Relaxed structures: NbWMo

Hydrostatic pressure was applied to NbWMo. The atoms and the lattice relaxed at each pressure.

NbWMo (P3m1), relaxed in PW91 (GPAW):
{"group": "P3m1", "cell": {"a": 4.533, "c": 2.787}, "sites": [["Mo", "1c", "2/3", "1/3", 0.3357], ["Nb", "1a", 0, 0, 0.0056], ["W", "1b", "1/3", "2/3", 0.6587]]}

NbWMo (P3m1), relaxed in PBE (CP2K):
{"group": "P3m1", "cell": {"a": 4.533, "c": 2.784}, "sites": [["Mo", "1c", "2/3", "1/3", 0.3354], ["Nb", "1a", 0, 0, 0.0059], ["W", "1b", "1/3", "2/3", 0.6587]]}

NbWMo (P3m1), at 2 GPa, relaxed in r2SCAN (VASP):
{"group": "P3m1", "cell": {"a": 4.514, "c": 2.77}, "sites": [["Mo", "1c", "2/3", "1/3", 0.3354], ["Nb", "1a", 0, 0, 0.0066], ["W", "1b", "1/3", "2/3", 0.658]]}

NbWMo (P3m1), at 2 GPa, relaxed in PBEsol (VASP):
{"group": "P3m1", "cell": {"a": 4.479, "c": 2.755}, "sites": [["Mo", "1c", "2/3", "1/3", 0.3347], ["Nb", "1a", 0, 0, 0.0058], ["W", "1b", "1/3", "2/3", 0.6595]]}

NbWMo (P3m1), at 2 GPa, relaxed in PW91 (GPAW):
{"group": "P3m1", "cell": {"a": 4.52, "c": 2.78}, "sites": [["Mo", "1c", "2/3", "1/3", 0.3355], ["Nb", "1a", 0, 0, 0.0056], ["W", "1b", "1/3", "2/3", 0.659]]}

NbWMo (P3m1), at 2 GPa, relaxed in PBE (CP2K):
{"group": "P3m1", "cell": {"a": 4.521, "c": 2.777}, "sites": [["Mo", "1c", "2/3", "1/3", 0.3352], ["Nb", "1a", 0, 0, 0.0059], ["W", "1b", "1/3", "2/3", 0.6589]]}

NbWMo (P3m1), at 4 GPa, relaxed in r2SCAN (VASP):
{"group": "P3m1", "cell": {"a": 4.503, "c": 2.763}, "sites": [["Mo", "1c", "2/3", "1/3", 0.3351], ["Nb", "1a", 0, 0, 0.0067], ["W", "1b", "1/3", "2/3", 0.6582]]}

NbWMo (P3m1), at 4 GPa, relaxed in PBEsol (VASP):
{"group": "P3m1", "cell": {"a": 4.467, "c": 2.75}, "sites": [["Mo", "1c", "2/3", "1/3", 0.3345], ["Nb", "1a", 0, 0, 0.0058], ["W", "1b", "1/3", "2/3", 0.6597]]}

NbWMo (P3m1), at 4 GPa, relaxed in PW91 (GPAW):
{"group": "P3m1", "cell": {"a": 4.509, "c": 2.773}, "sites": [["Mo", "1c", "2/3", "1/3", 0.3353], ["Nb", "1a", 0, 0, 0.0056], ["W", "1b", "1/3", "2/3", 0.6592]]}

NbWMo (P3m1), at 4 GPa, relaxed in PBE (CP2K):
{"group": "P3m1", "cell": {"a": 4.509, "c": 2.77}, "sites": [["Mo", "1c", "2/3", "1/3", 0.335], ["Nb", "1a", 0, 0, 0.0059], ["W", "1b", "1/3", "2/3", 0.6591]]}

NbWMo (P3m1), at 6 GPa, relaxed in r2SCAN (VASP):
{"group": "P3m1", "cell": {"a": 4.492, "c": 2.757}, "sites": [["Mo", "1c", "2/3", "1/3", 0.3349], ["Nb", "1a", 0, 0, 0.0067], ["W", "1b", "1/3", "2/3", 0.6584]]}

NbWMo (P3m1), at 6 GPa, relaxed in PBEsol (VASP):
{"group": "P3m1", "cell": {"a": 4.457, "c": 2.744}, "sites": [["Mo", "1c", "2/3", "1/3", 0.3343], ["Nb", "1a", 0, 0, 0.0058], ["W", "1b", "1/3", "2/3", 0.6599]]}

NbWMo (P3m1), at 6 GPa, relaxed in PW91 (GPAW):
{"group": "P3m1", "cell": {"a": 4.497, "c": 2.766}, "sites": [["Mo", "1c", "2/3", "1/3", 0.335], ["Nb", "1a", 0, 0, 0.0056], ["W", "1b", "1/3", "2/3", 0.6594]]}

NbWMo (P3m1), at 6 GPa, relaxed in PBE (CP2K):
{"group": "P3m1", "cell": {"a": 4.497, "c": 2.763}, "sites": [["Mo", "1c", "2/3", "1/3", 0.3348], ["Nb", "1a", 0, 0, 0.0059], ["W", "1b", "1/3", "2/3", 0.6593]]}
